Relaxed structures: Al2NP

Biaxial strain was applied to Al2NP in the (10-10) plane. Positive strain is tensile. Indices refer to the conventional cell of the ordered crystal (R3m). The atoms and the rest of the lattice relaxed, so that the only stress is the imposed one.

Al2NP (R3m), relaxed in r2SCAN+D3(BJ) (VASP):
{"group": "R3m", "cell": {"a": 3.442, "c": 17.303}, "sites": [["Al", "3a", 0, 0, 0.0739], ["Al", "3a", 0, 0, 0.5467], ["N", "3a", 0, 0, 0.4374], ["P", "3a", 0, 0, 0.9394]]}

Al2NP (R3m), relaxed in rev-vdW-DF2 (VASP):
{"group": "R3m", "cell": {"a": 3.47, "c": 17.444}, "sites": [["Al", "3a", 0, 0, 0.4533], ["Al", "3a", 0, 0, 0.9261], ["N", "3a", 0, 0, 0.5626], ["P", "3a", 0, 0, 0.0607]]}

Al2NP (R3m), relaxed in PBEsol+D3 (SIESTA):
{"group": "R3m", "cell": {"a": 3.438, "c": 17.448}, "sites": [["Al", "3a", 0, 0, 0.4541], ["Al", "3a", 0, 0, 0.9257], ["N", "3a", 0, 0, 0.5632], ["P", "3a", 0, 0, 0.0598]]}

Al2NP (R3m), -0.8% biaxial strain in the (10-10) plane, relaxed in r2SCAN+D3(BJ) (VASP):
{"group": "Cm", "cell": {"a": 5.995, "b": 3.415, "c": 6.071, "beta": 109.55}, "sites": [["Al", "2a", 0.0912, 0, 0.9426], ["Al", "2a", 0.1174, 0.5, 0.5246], ["N", "2a", 0.2277, 0.5, 0.8535], ["P", "2a", 0.2259, 0, 0.3468]]}

Al2NP (R3m), -0.8% biaxial strain in the (10-10) plane, relaxed in rev-vdW-DF2 (VASP):
{"group": "Cm", "cell": {"a": 6.046, "b": 3.442, "c": 6.122, "beta": 109.57}, "sites": [["Al", "2a", 0.0476, 0.5, 0.4754], ["Al", "2a", 0.0736, 0, 0.0576], ["N", "2a", 0.4372, 0, 0.1463], ["P", "2a", 0.4389, 0.5, 0.6531]]}

Al2NP (R3m), -0.8% biaxial strain in the (10-10) plane, relaxed in PBEsol+D3 (SIESTA):
{"group": "Cm", "cell": {"a": 6.009, "b": 3.411, "c": 6.123, "beta": 109.58}, "sites": [["Al", "2a", 0.0907, 0, 0.9414], ["Al", "2a", 0.1175, 0.5, 0.5262], ["N", "2a", 0.2286, 0.5, 0.8552], ["P", "2a", 0.2253, 0, 0.3448]]}

Al2NP (R3m), +0.8% biaxial strain in the (10-10) plane, relaxed in r2SCAN+D3(BJ) (VASP):
{"group": "Cm", "cell": {"a": 5.932, "b": 3.47, "c": 6.13, "beta": 108.49}, "sites": [["Al", "2a", 0.0459, 0.5, 0.475], ["Al", "2a", 0.0742, 0, 0.0562], ["N", "2a", 0.4376, 0, 0.1482], ["P", "2a", 0.4397, 0.5, 0.6531]]}

Al2NP (R3m), +0.8% biaxial strain in the (10-10) plane, relaxed in rev-vdW-DF2 (VASP):
{"group": "Cm", "cell": {"a": 5.977, "b": 3.498, "c": 6.179, "beta": 108.47}, "sites": [["Al", "2a", 0.0906, 0, 0.9437], ["Al", "2a", 0.1191, 0.5, 0.5251], ["N", "2a", 0.2273, 0.5, 0.8519], ["P", "2a", 0.2251, 0, 0.3469]]}

Al2NP (R3m), +0.8% biaxial strain in the (10-10) plane, relaxed in PBEsol+D3 (SIESTA):
{"group": "Cm", "cell": {"a": 5.92, "b": 3.466, "c": 6.173, "beta": 108.25}, "sites": [["Al", "2a", 0.045, 0.5, 0.4729], ["Al", "2a", 0.0744, 0, 0.0574], ["N", "2a", 0.4373, 0, 0.1465], ["P", "2a", 0.4406, 0.5, 0.6556]]}

Al2NP (R3m), +1.6% biaxial strain in the (10-10) plane, relaxed in r2SCAN+D3(BJ) (VASP):
{"group": "Cm", "cell": {"a": 5.9, "b": 3.498, "c": 6.16, "beta": 107.97}, "sites": [["Al", "2a", 0.045, 0.5, 0.4746], ["Al", "2a", 0.0746, 0, 0.0558], ["N", "2a", 0.4377, 0, 0.149], ["P", "2a", 0.44, 0.5, 0.6531]]}

Al2NP (R3m), +1.6% biaxial strain in the (10-10) plane, relaxed in rev-vdW-DF2 (VASP):
{"group": "Cm", "cell": {"a": 5.942, "b": 3.526, "c": 6.208, "beta": 107.91}, "sites": [["Al", "2a", 0.0447, 0.5, 0.4743], ["Al", "2a", 0.0747, 0, 0.0562], ["N", "2a", 0.4376, 0, 0.1488], ["P", "2a", 0.4403, 0.5, 0.6532]]}

Al2NP (R3m), +1.6% biaxial strain in the (10-10) plane, relaxed in PBEsol+D3 (SIESTA):
{"group": "Cm", "cell": {"a": 5.893, "b": 3.494, "c": 6.202, "beta": 107.72}, "sites": [["Al", "2a", 0.0903, 0, 0.9433], ["Al", "2a", 0.1207, 0.5, 0.5271], ["N", "2a", 0.227, 0.5, 0.8526], ["P", "2a", 0.2241, 0, 0.3447]]}

Al2NP (R3m), +1.6% biaxial strain in the (10-10) plane, other dimensions held, relaxed in r2SCAN+D3(BJ) (VASP):
{"group": "Cm", "cell": {"a": 5.963, "b": 3.498, "c": 6.188, "beta": 108.74}, "sites": [["Al", "2a", 0.0912, 0, 0.9443], ["Al", "2a", 0.1189, 0.5, 0.5248], ["N", "2a", 0.2276, 0.5, 0.8509], ["P", "2a", 0.2244, 0, 0.3476]]}

Al2NP (R3m), +1.6% biaxial strain in the (10-10) plane, other dimensions held, relaxed in rev-vdW-DF2 (VASP):
{"group": "Cm", "cell": {"a": 6.011, "b": 3.526, "c": 6.238, "beta": 108.73}, "sites": [["Al", "2a", 0.0912, 0, 0.9441], ["Al", "2a", 0.119, 0.5, 0.5248], ["N", "2a", 0.2277, 0.5, 0.8509], ["P", "2a", 0.2243, 0, 0.3477]]}

Al2NP (R3m), +1.6% biaxial strain in the (10-10) plane, other dimensions held, relaxed in PBEsol+D3 (SIESTA):
{"group": "Cm", "cell": {"a": 5.956, "b": 3.494, "c": 6.233, "beta": 108.57}, "sites": [["Al", "2a", 0.0914, 0, 0.9431], ["Al", "2a", 0.1197, 0.5, 0.5266], ["N", "2a", 0.2279, 0.5, 0.8524], ["P", "2a", 0.2232, 0, 0.3455]]}
